Relaxed structures from a DFT study of interstitial Na in GeSi (F-43m); ordered model

They can include metastable forms, forms that only their symmetry keeps from distorting, and reference structures, such as a clean host or a free molecule. Many lattices were held, and may come from another functional.

A supercell with the defect (32 Ge, 1 Na and 32 Si atoms, charge +1), relaxed in r2SCAN:
65
Lattice="0 11.1066 0 -11.1066 0 0 0 0 11.1066" pbc="T T T"
Ge -2.789 2.787 0.011
Ge -0.011 5.566 0.011
Ge -8.319 8.317 0.011
Ge -5.54 11.096 0.011
Ge -8.248 2.858 0.082
Ge -0.081 11.025 0.082
Si -9.718 1.388 1.44
Si -4.165 1.388 1.391
Si -6.884 4.222 1.446
Si -1.391 4.167 1.391
Si -9.719 6.941 1.391
Si -4.165 6.942 1.393
Si -6.94 9.716 1.39
Si -1.445 9.661 1.446
Ge -2.791 0.007 2.791
Ge -5.539 2.77 2.791
Ge -0.011 2.787 2.79
Ge -8.337 5.568 2.791
Ge -2.777 5.554 2.777
Ge -11.1 8.315 2.791
Ge -5.553 8.33 2.777
Ge -8.32 11.096 2.79
Si -6.939 1.388 4.165
Si -1.391 1.388 4.165
Si -9.718 4.168 4.165
Si -4.165 4.169 4.165
Si -6.937 6.941 4.165
Si -1.393 6.942 4.165
Si -9.718 9.715 4.165
Si -4.165 9.714 4.165
Ge -5.538 0.007 5.539
Ge -8.319 2.787 5.54
Ge -2.791 2.77 5.539
Ge -11.1 5.568 5.539
Ge -8.337 8.315 5.539
Ge -0.011 11.096 5.541
Ge -5.553 5.553 5.553
Ge -2.777 8.33 5.553
Si -9.717 1.388 6.889
Si -4.165 1.388 6.939
Si -6.94 4.167 6.94
Si -1.445 4.222 6.885
Si -9.718 6.941 6.939
Si -4.165 6.941 6.937
Si -6.883 9.66 6.883
Si -1.39 9.716 6.94
Ge -0.081 2.858 8.249
Ge -8.246 11.023 8.247
Ge -5.54 2.787 8.319
Ge -8.32 5.566 8.32
Ge -2.791 5.568 8.337
Ge -5.538 8.315 8.337
Ge -0.011 8.317 8.319
Ge -2.789 11.096 8.32
Na -9.713 1.385 9.717
Si -6.888 1.388 9.718
Si -1.439 1.388 9.719
Si -9.718 4.216 9.719
Si -4.165 4.168 9.719
Si -6.939 6.941 9.718
Si -1.391 6.941 9.719
Si -9.718 9.665 9.718
Si -4.165 9.715 9.718
Ge -5.539 5.568 11.1
Ge -2.791 8.315 11.1

A supercell with the defect (108 Ge, 1 Na and 108 Si atoms, charge +1), relaxed in r2SCAN:
217
Lattice="0 16.6599 0 -16.6599 0 0 0 0 16.6599" pbc="T T T"
Ge -5.558 -0.001 0.001
Ge -8.325 2.778 0.001
Ge -2.796 2.788 0.012
Ge -5.557 5.558 0.002
Ge -0.012 5.573 0.012
Ge -13.882 8.335 0.001
Ge -8.324 8.336 -0.001
Ge -2.781 8.334 0.002
Ge -11.102 11.103 0.002
Ge -5.558 11.102 0
Ge -0.001 11.102 0.001
Ge -13.872 13.864 0.012
Ge -8.326 13.879 0.002
Ge -11.087 16.649 0.012
Ge -13.798 2.863 0.085
Ge -0.087 16.573 0.088
Si -15.272 1.388 1.446
Si -9.708 1.389 1.394
Si -4.177 1.386 1.394
Si -6.941 4.166 1.391
Si -1.392 4.167 1.392
Si -4.167 6.942 1.39
Si -15.271 6.952 1.394
Si -9.706 6.954 1.393
Si -12.493 9.719 1.391
Si -6.942 9.718 1.391
Si -1.391 9.717 1.391
Si -15.274 12.483 1.394
Si -9.718 12.493 1.39
Si -4.178 12.482 1.395
Si -12.492 15.268 1.392
Si -6.943 15.269 1.391
Si -12.43 4.23 1.452
Si -1.455 15.205 1.455
Ge -2.8 0.006 2.8
Ge -11.084 2.771 2.798
Ge -5.557 2.779 2.781
Ge -0.012 2.789 2.797
Ge -13.889 5.576 2.799
Ge -8.326 5.556 2.778
Ge -2.779 5.556 2.779
Ge -11.104 8.333 2.778
Ge -5.553 8.33 2.778
Ge -0.002 8.334 2.781
Ge -13.881 11.103 2.781
Ge -8.33 11.106 2.778
Ge -2.779 11.103 2.779
Ge -16.654 13.86 2.8
Ge -11.104 13.881 2.779
Ge -5.557 13.881 2.779
Ge -13.871 16.648 2.797
Ge -8.326 16.658 2.781
Si -12.49 1.389 4.176
Si -6.942 1.388 4.169
Si -1.394 1.386 4.177
Si -15.271 4.169 4.176
Si -9.706 4.169 4.177
Si -4.167 4.165 4.167
Si -6.941 6.943 4.167
Si -1.39 6.942 4.167
Si -12.49 6.953 4.177
Si -15.272 9.718 4.169
Si -9.717 9.719 4.167
Si -4.167 9.716 4.167
Si -12.494 12.493 4.167
Si -6.944 12.492 4.167
Si -1.394 12.482 4.178
Si -15.273 15.266 4.177
Si -9.717 15.27 4.167
Si -4.178 15.265 4.178
Ge -5.559 0 5.559
Ge -0.001 -0.001 5.558
Ge -13.882 2.778 5.557
Ge -8.324 2.777 5.558
Ge -2.781 2.779 5.557
Ge -11.104 5.556 5.556
Ge -5.553 5.555 5.553
Ge -0.002 5.558 5.557
Ge -13.883 8.336 5.558
Ge -8.329 8.331 5.553
Ge -2.778 8.33 5.553
Ge -11.105 11.107 5.553
Ge -5.554 11.106 5.554
Ge 0 11.101 5.559
Ge -13.881 13.879 5.557
Ge -8.33 13.882 5.553
Ge -2.779 13.881 5.557
Ge -11.101 16.658 5.557
Si -15.272 1.388 6.942
Si -9.715 1.388 6.941
Si -4.169 1.388 6.942
Si -12.493 4.167 6.942
Si -6.941 4.167 6.942
Si -1.391 4.166 6.941
Si -15.272 6.945 6.941
Si -9.717 6.943 6.943
Si -4.167 6.943 6.941
Si -12.493 9.718 6.942
Si -6.942 9.718 6.942
Si -1.392 9.718 6.942
Si -15.272 12.491 6.942
Si -9.717 12.493 6.941
Si -4.167 12.492 6.944
Si -12.493 15.269 6.941
Si -6.942 15.268 6.942
Si -1.391 15.269 6.943
Ge -13.882 -0.001 8.325
Ge -8.324 0.001 8.325
Ge -11.101 2.78 8.325
Ge -5.557 2.777 8.325
Ge -0.001 2.778 8.325
Ge -13.88 5.559 8.325
Ge -8.329 5.555 8.329
Ge -2.778 5.556 8.327
Ge -11.105 8.331 8.329
Ge -5.553 8.331 8.329
Ge 0.001 8.336 8.324
Ge -13.883 11.103 8.325
Ge -8.329 11.106 8.329
Ge -2.778 11.106 8.33
Ge -11.104 13.882 8.327
Ge -5.554 13.882 8.33
Ge -0.002 13.879 8.326
Ge -2.781 16.658 8.326
Si -12.49 1.388 9.707
Si -6.941 1.388 9.715
Si -1.393 1.389 9.708
Si -15.272 4.17 9.707
Si -9.717 4.166 9.717
Si -4.177 4.169 9.707
Si -12.494 6.943 9.716
Si -6.943 6.943 9.717
Si -1.393 6.953 9.706
Si -15.272 9.719 9.715
Si -9.717 9.717 9.717
Si -4.167 9.719 9.717
Si -12.49 12.483 9.707
Si -6.941 12.493 9.717
Si -1.39 12.493 9.718
Si -15.271 15.267 9.708
Si -9.707 15.267 9.707
Si -4.167 15.27 9.718
Ge -11.084 0.008 11.084
Ge -13.87 2.79 11.086
Ge -8.325 2.78 11.101
Ge -2.798 2.771 11.085
Ge -16.652 5.576 11.084
Ge -11.102 5.557 11.102
Ge -5.556 5.556 11.104
Ge -13.88 8.335 11.101
Ge -8.329 8.331 11.105
Ge -2.778 8.333 11.104
Ge -11.104 11.104 11.104
Ge -5.553 11.106 11.105
Ge -0.002 11.103 11.102
Ge -13.889 13.862 11.085
Ge -8.327 13.882 11.104
Ge -2.779 13.881 11.104
Ge -0.011 16.649 11.087
Ge -5.557 16.658 11.102
Si -15.271 1.39 12.438
Si -1.451 4.229 12.431
Si -12.432 15.21 12.432
Si -9.707 1.388 12.49
Si -4.176 1.389 12.491
Si -12.491 4.169 12.491
Si -6.942 4.167 12.493
Si -9.717 6.943 12.494
Si -15.272 6.953 12.49
Si -4.177 6.953 12.49
Si -12.493 9.718 12.493
Si -6.942 9.718 12.493
Si -1.391 9.719 12.493
Si -15.271 12.484 12.491
Si -9.707 12.483 12.491
Si -4.167 12.493 12.494
Si -6.941 15.269 12.493
Si -1.392 15.268 12.492
Ge -0.084 2.862 13.799
Ge -13.8 16.578 13.8
Ge -8.325 -0.001 13.882
Ge -11.086 2.79 13.87
Ge -5.557 2.778 13.882
Ge -13.87 5.574 13.87
Ge -8.325 5.559 13.88
Ge -2.798 5.575 13.889
Ge -11.101 8.335 13.88
Ge -5.558 8.335 13.883
Ge -0.001 8.335 13.882
Ge -13.882 11.103 13.882
Ge -8.325 11.103 13.883
Ge -2.781 11.103 13.881
Ge -11.085 13.862 13.889
Ge -5.557 13.879 13.881
Ge -0.012 13.864 13.872
Ge -2.796 16.648 13.871
Na -15.274 1.391 15.277
Si -12.438 1.39 15.271
Si -6.942 1.388 15.272
Si -1.446 1.387 15.273
Si -15.271 4.223 15.271
Si -9.707 4.17 15.272
Si -4.176 4.169 15.271
Si -6.941 6.945 15.272
Si -12.49 6.953 15.272
Si -1.394 6.952 15.271
Si -15.272 9.718 15.272
Si -9.715 9.719 15.272
Si -4.169 9.718 15.272
Si -12.491 12.484 15.271
Si -6.942 12.491 15.272
Si -1.394 12.483 15.274
Si -15.273 15.216 15.273
Si -9.708 15.267 15.271
Si -4.177 15.266 15.274
Ge -11.084 5.576 16.652
Ge -2.799 13.861 16.654

A supercell with the defect (32 Ge, 1 Na and 32 Si atoms, charge +1), relaxed in HSE06 with r2SCAN's correction to the forces for the k-mesh:
65
Lattice="0 11.0927 0 -11.0927 0 0 0 0 11.0927" pbc="T T T"
Ge -2.785 2.785 0.01
Ge -0.01 5.56 0.01
Ge -8.308 8.308 0.01
Ge -5.533 11.083 0.01
Ge -8.237 2.856 0.081
Ge -0.081 11.011 0.082
Si -9.707 1.386 1.438
Si -4.161 1.386 1.39
Si -6.876 4.217 1.446
Si -1.389 4.162 1.39
Si -9.707 6.933 1.39
Si -4.161 6.933 1.392
Si -1.446 9.648 1.446
Si -6.932 9.704 1.39
Ge -2.787 0.008 2.788
Ge -5.531 2.767 2.788
Ge -0.01 2.785 2.785
Ge -2.773 5.548 2.773
Ge -8.326 5.562 2.788
Ge -11.085 8.306 2.788
Ge -5.546 8.321 2.773
Ge -8.309 11.084 2.785
Si -6.931 1.386 4.161
Si -1.39 1.386 4.161
Si -9.707 4.162 4.161
Si -4.161 4.164 4.161
Si -6.93 6.932 4.161
Si -1.392 6.933 4.161
Si -9.707 9.704 4.161
Si -4.16 9.701 4.161
Ge -5.531 0.008 5.531
Ge -8.309 2.785 5.533
Ge -2.787 2.767 5.531
Ge -5.546 5.548 5.546
Ge -11.085 5.562 5.531
Ge -8.326 8.305 5.531
Ge -2.773 8.321 5.546
Ge -0.01 11.084 5.534
Si -9.706 1.386 6.883
Si -4.161 1.386 6.932
Si -6.932 4.161 6.933
Si -1.446 4.218 6.876
Si -9.707 6.932 6.932
Si -4.16 6.932 6.93
Si -6.874 9.646 6.875
Si -1.389 9.704 6.932
Ge -0.081 2.856 8.237
Ge -8.235 11.011 8.235
Ge -5.533 2.785 8.309
Ge -8.309 5.56 8.309
Ge -2.787 5.562 8.327
Ge -5.531 8.306 8.327
Ge -0.01 8.308 8.309
Ge -2.785 11.084 8.309
Na -9.703 1.384 9.703
Si -6.882 1.386 9.707
Si -1.437 1.386 9.708
Si -9.707 4.21 9.708
Si -4.161 4.162 9.708
Si -6.931 6.932 9.708
Si -1.39 6.933 9.707
Si -9.706 9.655 9.707
Si -4.16 9.704 9.707
Ge -5.531 5.562 11.086
Ge -2.787 8.306 11.086

A supercell with the defect (32 Ge, 1 Na and 32 Si atoms, charge +1), relaxed in PBEsol with r2SCAN's correction to the forces for the k-mesh:
65
Lattice="0 11.1205 0 -11.1205 0 0 0 0 11.1205" pbc="T T T"
Ge -2.791 2.791 0.01
Ge -0.01 5.573 0.01
Ge -8.33 8.33 0.01
Ge -5.548 11.111 0.011
Ge -8.254 2.867 0.085
Ge -0.086 11.034 0.086
Si -9.731 1.39 1.439
Si -4.171 1.39 1.393
Si -1.393 4.172 1.393
Si -9.731 6.95 1.392
Si -4.171 6.95 1.396
Si -6.95 9.729 1.393
Si -6.888 4.233 1.453
Si -1.454 9.667 1.455
Ge -2.795 0.01 2.796
Ge -5.544 2.773 2.796
Ge -0.01 2.791 2.791
Ge -8.349 5.577 2.796
Ge -2.78 5.561 2.78
Ge -11.112 8.325 2.796
Ge -5.56 8.341 2.78
Ge -8.33 11.112 2.792
Si -6.95 1.39 4.171
Si -1.392 1.39 4.171
Si -9.731 4.171 4.171
Si -4.171 4.175 4.172
Si -6.947 6.95 4.171
Si -1.396 6.95 4.172
Si -9.731 9.729 4.171
Si -4.171 9.725 4.171
Ge -5.543 0.011 5.543
Ge -8.33 2.792 5.548
Ge -2.795 2.773 5.544
Ge -11.111 5.578 5.544
Ge -8.349 8.325 5.544
Ge -0.01 11.111 5.548
Ge -5.56 5.561 5.561
Ge -2.78 8.341 5.561
Si -9.73 1.389 6.901
Si -6.95 4.172 6.95
Si -1.453 4.233 6.889
Si -4.171 6.95 6.947
Si -6.886 9.667 6.886
Si -1.393 9.729 6.95
Si -4.17 1.39 6.95
Si -9.731 6.95 6.95
Ge -5.548 2.792 8.33
Ge -0.085 2.867 8.254
Ge -8.33 5.573 8.331
Ge -2.795 5.577 8.349
Ge -5.543 8.325 8.349
Ge -0.01 8.33 8.33
Ge -8.252 11.034 8.252
Ge -2.791 11.112 8.331
Na -9.727 1.387 9.728
Si -6.901 1.389 9.731
Si -1.439 1.39 9.732
Si -9.731 4.219 9.732
Si -4.171 4.171 9.732
Si -6.95 6.95 9.731
Si -1.392 6.95 9.732
Si -9.731 9.68 9.731
Si -4.171 9.729 9.732
Ge -5.544 5.577 11.111
Ge -2.796 8.325 11.112
